Relaxed structures from a DFT study of Sb on Zr's site in ZrO2 (P21/c)

They can include metastable forms, forms that only their symmetry keeps from distorting, and reference structures, such as a clean host or a free molecule. Many lattices were held, and may come from another functional.

A supercell with the defect (48 O, 1 Sb and 23 Zr atoms, charge +1), relaxed in r2SCAN:
72
Lattice="6.0116 -5.229 -5.2649 6.0116 5.229 -5.2649 9.4467 0 5.2437" pbc="T T T"
Sb 12.986 0.14 -8.855
O 11.45 1.258 -8.122
O 11.914 -1.307 -7.777
O 13.691 0.834 -7.091
O 8.557 0.903 -7.078
Zr 10.226 -0.259 -6.761
Zr 15.48 -0.231 -6.755
Zr 7.367 2.404 -6.375
O 14.243 -1.735 -6.079
O 9.069 3.508 -6.061
O 9.037 -1.762 -6.024
O 10.923 1.272 -5.435
O 16.074 1.266 -5.378
O 16.594 -1.269 -5.159
O 6.243 -1.219 -5.159
O 11.374 -1.293 -5.147
O 6.28 4.152 -5.048
O 8.111 1.734 -4.452
O 13.253 1.73 -4.476
O 7.987 -3.605 -4.432
Zr 14.995 -2.392 -4.179
Zr 9.846 2.808 -4.181
Zr 14.973 2.84 -4.151
Zr 9.799 -2.424 -4.142
Zr 12.077 0.204 -3.762
Zr 6.911 0.231 -3.736
Zr 17.23 0.227 -3.747
O 13.8 -0.882 -3.456
O 8.615 -0.911 -3.441
O 18.946 -0.91 -3.407
O 8.637 4.337 -3.426
O 10.505 1.326 -2.783
O 15.667 1.342 -2.761
O 10.461 -3.9 -2.749
O 5.347 1.37 -2.737
O 5.803 -1.373 -2.525
O 10.962 -1.359 -2.536
O 16.124 -1.346 -2.538
O 10.96 3.872 -2.534
O 12.84 0.895 -1.856
O 12.784 -4.35 -1.844
O 2.518 0.892 -1.831
O 7.673 0.865 -1.817
Zr 4.234 -0.215 -1.538
Zr 9.408 -0.221 -1.538
Zr 14.56 -0.201 -1.547
Zr 16.743 -2.855 -1.152
Zr 6.498 -2.808 -1.11
Zr 11.632 -2.82 -1.111
Zr 6.509 2.378 -1.082
Zr 11.667 2.387 -1.128
O 8.222 -1.753 -0.825
O 13.33 -1.687 -0.825
O 13.421 3.5 -0.814
O 15.11 -3.831 -0.269
O 10.092 1.276 -0.157
O 4.902 1.262 -0.108
O 15.231 1.338 -0.136
O 5.402 -1.283 0.102
O 10.529 -1.274 0.115
O 12.402 -3.499 0.796
O 7.248 1.733 0.805
O 12.416 1.734 0.784
Zr 14.136 -2.393 1.043
Zr 14.115 2.84 1.088
Zr 6.046 0.218 1.509
Zr 11.221 0.213 1.501
O 7.773 -0.872 1.801
O 12.935 -0.881 1.804
O 9.643 1.336 2.454
O 10.102 -1.339 2.768
Zr 8.525 -0.159 3.716

A supercell with the defect (96 O, 1 Sb and 47 Zr atoms, charge +1), relaxed in r2SCAN:
144
Lattice="-4.2939 10.4579 -5.2507 -4.2939 -10.4579 -5.2507 -6.8705 0 10.5227" pbc="T T T"
Sb -7.627 0.147 -8.843
O -9.157 1.267 -8.093
O -8.69 -1.301 -7.766
O -6.926 -4.345 -7.058
O -6.923 0.836 -7.067
Zr -10.375 -0.23 -6.755
Zr -8.089 -2.837 -6.321
Zr -8.1 2.42 -6.341
O -6.363 -1.735 -6.05
O -6.373 3.476 -6.066
O -4.624 -9.086 -5.476
O -4.535 -3.951 -5.363
O -9.68 1.279 -5.406
O -4.537 1.273 -5.359
O -4.521 6.548 -5.362
O -9.211 -1.27 -5.135
O -7.353 -3.483 -4.42
O -7.358 1.744 -4.435
O -7.357 6.988 -4.415
Zr -5.624 -7.627 -4.189
Zr -10.781 -2.406 -4.134
Zr -5.616 -2.399 -4.133
Zr -5.627 2.846 -4.137
Zr -5.638 8.07 -4.143
Zr -8.54 -5.019 -3.716
Zr -3.393 -5.016 -3.725
Zr -8.534 0.213 -3.725
Zr -3.389 0.228 -3.718
Zr -8.552 5.45 -3.712
Zr -3.392 5.464 -3.72
O -6.809 -6.097 -3.442
O -11.964 -0.884 -3.429
O -6.803 -0.869 -3.436
O -6.812 4.37 -3.44
O -10.119 -3.887 -2.723
O -4.953 -3.89 -2.729
O -10.112 1.339 -2.747
O -4.976 1.358 -2.733
O -4.966 6.614 -2.72
O -4.504 -6.612 -2.51
O -9.632 -1.349 -2.503
O -4.474 -1.347 -2.5
O -9.642 3.881 -2.493
O -4.488 3.904 -2.507
O -7.79 -4.359 -1.797
O -2.637 -4.37 -1.792
O -12.944 0.874 -1.807
O -7.795 0.864 -1.798
O -2.663 0.872 -1.808
O -7.797 6.102 -1.796
Zr -6.062 -5.45 -1.521
Zr -11.211 -0.216 -1.518
Zr -6.056 -0.219 -1.512
Zr -6.065 5.019 -1.511
Zr -8.966 -2.83 -1.09
Zr -3.805 -2.83 -1.092
Zr -8.974 2.39 -1.092
Zr -3.837 2.409 -1.096
Zr -8.989 7.614 -1.086
O -7.246 -6.961 -0.8
O -2.025 -1.757 -0.812
O -12.385 -1.738 -0.793
O -7.231 -1.749 -0.805
O -7.248 3.487 -0.81
O -2.114 3.516 -0.821
O -7.243 8.71 -0.808
O -10.553 -3.955 -0.097
O -5.381 -3.96 -0.105
O -10.557 1.263 -0.1
O -5.401 1.268 -0.104
O -10.553 6.48 -0.096
O -5.386 6.496 -0.099
O -10.065 -6.494 0.12
O -4.906 -6.502 0.121
O -10.059 -1.272 0.13
O -4.898 -1.269 0.125
O -10.093 3.935 0.144
O -4.923 3.958 0.122
O -8.21 -8.733 0.812
O -13.372 -3.466 0.84
O -8.217 -3.494 0.837
O -8.226 1.741 0.832
O -3.07 1.743 0.816
O -8.225 6.966 0.831
O -13.471 1.629 0.855
Zr -6.489 -7.628 1.107
Zr -11.621 -2.419 1.107
Zr -6.482 -2.401 1.117
Zr -11.661 2.807 1.135
Zr -6.492 2.832 1.112
Zr -9.397 -5.02 1.539
Zr -9.397 0.216 1.533
Zr -4.251 0.223 1.528
Zr -9.41 5.438 1.53
O -7.683 -6.132 1.845
O -12.831 -0.877 1.85
O -7.67 -0.874 1.822
O -2.503 -0.876 1.833
O -12.845 4.318 1.849
O -7.674 4.358 1.821
O -10.967 -3.891 2.526
O -5.837 -3.893 2.53
O -10.988 1.33 2.533
O -5.816 1.341 2.521
O -10.98 6.561 2.528
O -10.509 -6.586 2.747
O -5.345 3.883 2.747
O -10.516 -1.357 2.756
O -5.34 -1.347 2.756
O -10.506 3.871 2.752
O -10.505 9.107 2.79
O -3.47 0.892 3.439
O -8.659 -4.386 3.474
O -8.664 0.86 3.467
O -8.653 6.107 3.459
Zr -12.067 -5.441 3.744
Zr -6.921 -0.224 3.744
Zr -12.062 5.021 3.75
Zr -6.91 5.012 3.734
Zr -6.934 -5.479 3.761
Zr -12.005 -0.233 3.793
Zr -9.873 -8.084 4.141
Zr -9.821 -2.85 4.172
Zr -9.828 2.402 4.166
Zr -4.682 2.398 4.157
Zr -9.803 7.622 4.158
O -8.096 -1.759 4.449
O -8.099 3.486 4.437
O -8.133 -7.007 4.503
O -6.251 1.269 5.137
O -10.927 -6.478 5.377
O -10.903 -1.27 5.396
O -5.779 -1.279 5.39
O -10.932 3.986 5.384
O -10.889 9.367 5.478
O -9.077 -3.497 6.099
O -9.091 1.763 6.092
Zr -7.352 -2.393 6.386
Zr -7.351 2.841 6.358
Zr -5.103 0.214 6.781
O -8.525 -0.854 7.068
O -8.53 4.377 7.065
O -6.679 1.336 7.74
Zr -7.784 -0.168 8.995

A supercell with the defect (48 O, 1 Sb and 23 Zr atoms, charge +1), relaxed in HSE06:
72
Lattice="5.9601 -5.2327 -5.182 5.9601 5.2327 -5.182 9.4124 0 5.2144" pbc="T T T"
Sb 12.881 0.138 -8.702
O 11.36 1.254 -7.979
O 11.821 -1.314 -7.65
O 13.569 0.802 -6.933
O 8.461 0.869 -6.937
Zr 10.145 -0.259 -6.647
Zr 15.368 -0.23 -6.624
Zr 7.304 2.405 -6.272
O 14.164 -1.772 -5.984
O 9.019 3.475 -5.986
O 8.984 -1.794 -5.945
O 10.844 1.266 -5.325
O 15.965 1.261 -5.25
O 11.291 -1.292 -5.055
O 6.19 -1.22 -5.084
O 16.483 -1.267 -5.049
O 6.229 4.167 -4.971
O 7.909 -3.589 -4.327
O 8.027 1.766 -4.344
O 13.14 1.765 -4.348
Zr 9.73 -2.43 -4.061
Zr 14.896 -2.399 -4.08
Zr 9.774 2.805 -4.099
Zr 14.875 2.838 -4.051
Zr 6.859 0.224 -3.666
Zr 11.996 0.2 -3.673
Zr 17.12 0.222 -3.641
O 8.574 -0.885 -3.395
O 13.734 -0.848 -3.398
O 8.588 4.367 -3.381
O 18.847 -0.882 -3.325
O 10.393 -3.9 -2.673
O 10.435 1.33 -2.706
O 15.569 1.346 -2.665
O 5.308 1.373 -2.678
O 5.76 -1.382 -2.483
O 10.891 -1.365 -2.475
O 16.024 -1.354 -2.46
O 10.888 3.87 -2.475
O 2.477 0.861 -1.777
O 12.738 0.86 -1.762
O 12.683 -4.392 -1.747
O 7.601 0.829 -1.74
Zr 4.204 -0.214 -1.507
Zr 9.348 -0.22 -1.489
Zr 14.471 -0.201 -1.48
Zr 16.645 -2.857 -1.078
Zr 6.46 -2.809 -1.072
Zr 11.562 -2.822 -1.055
Zr 11.6 2.392 -1.072
Zr 6.469 2.381 -1.044
O 8.195 -1.79 -0.812
O 13.271 -1.722 -0.796
O 13.368 3.469 -0.782
O 15.022 -3.837 -0.204
O 4.875 1.257 -0.082
O 10.036 1.271 -0.111
O 15.145 1.329 -0.072
O 5.37 -1.28 0.112
O 10.47 -1.273 0.142
O 12.328 1.768 0.843
O 12.313 -3.47 0.859
O 7.188 1.767 0.851
Zr 14.058 -2.4 1.077
Zr 14.039 2.837 1.122
Zr 6.019 0.213 1.515
Zr 11.164 0.209 1.524
O 7.758 -0.84 1.781
O 12.893 -0.846 1.798
O 9.598 1.34 2.466
O 10.055 -1.346 2.764
Zr 8.491 -0.155 3.7

A supercell with the defect (48 O, 1 Sb and 23 Zr atoms, charge +1), relaxed in PBEsol:
72
Lattice="5.9911 -5.2155 -5.237 5.9911 5.2155 -5.237 9.3928 0 5.191" pbc="T T T"
Sb 12.897 0.186 -8.882
O 11.368 1.285 -8.029
O 11.859 -1.301 -7.769
O 13.617 0.829 -7.072
O 8.507 0.87 -7.02
Zr 10.198 -0.252 -6.739
Zr 15.399 -0.228 -6.749
Zr 7.282 -2.843 -6.346
Zr 7.325 2.385 -6.334
O 14.19 -1.748 -6.083
O 9.046 3.47 -6.065
O 9.027 -1.779 -6.032
O 10.865 1.268 -5.386
O 15.994 1.26 -5.362
O 16.52 -1.266 -5.158
O 11.347 -1.279 -5.144
O 6.232 -1.244 -5.133
O 6.263 4.056 -5.065
O 7.999 -3.532 -4.397
O 8.061 1.749 -4.412
O 13.189 1.742 -4.447
Zr 14.929 -2.379 -4.171
Zr 9.795 2.815 -4.168
Zr 14.919 2.833 -4.157
Zr 9.783 -2.404 -4.133
Zr 6.878 0.227 -3.716
Zr 12.014 0.214 -3.746
Zr 17.143 0.226 -3.747
O 8.602 -0.876 -3.455
O 13.749 -0.854 -3.476
O 18.871 -0.878 -3.451
O 8.601 4.369 -3.461
O 10.446 1.334 -2.759
O 15.58 1.34 -2.756
O 10.427 -3.88 -2.736
O 5.314 1.369 -2.716
O 16.063 -1.343 -2.552
O 5.785 -1.361 -2.519
O 10.929 -1.353 -2.541
O 10.903 3.866 -2.542
O 12.732 -4.37 -1.82
O 7.625 0.842 -1.797
O 2.493 0.864 -1.798
O 12.757 0.853 -1.827
Zr 14.496 -0.214 -1.561
Zr 4.223 -0.215 -1.528
Zr 9.368 -0.227 -1.544
Zr 6.456 -2.809 -1.104
Zr 11.575 -2.827 -1.122
Zr 6.471 2.376 -1.093
Zr 11.59 2.374 -1.132
O 8.194 -1.768 -0.852
O 13.315 -1.754 -0.871
O 13.358 3.449 -0.861
O 15.119 -3.934 -0.167
O 4.877 1.261 -0.109
O 10.018 1.266 -0.145
O 15.143 1.297 -0.147
O 5.376 -1.271 0.088
O 10.496 -1.269 0.083
O 12.325 -3.465 0.794
O 7.198 1.753 0.808
O 12.325 1.753 0.785
Zr 14.055 -2.373 1.033
Zr 14.045 2.827 1.057
Zr 6.014 0.224 1.493
Zr 11.144 0.222 1.484
O 12.881 -0.846 1.742
O 7.744 -0.856 1.755
O 9.565 1.344 2.467
O 10.058 -1.342 2.71
Zr 8.485 -0.197 3.673
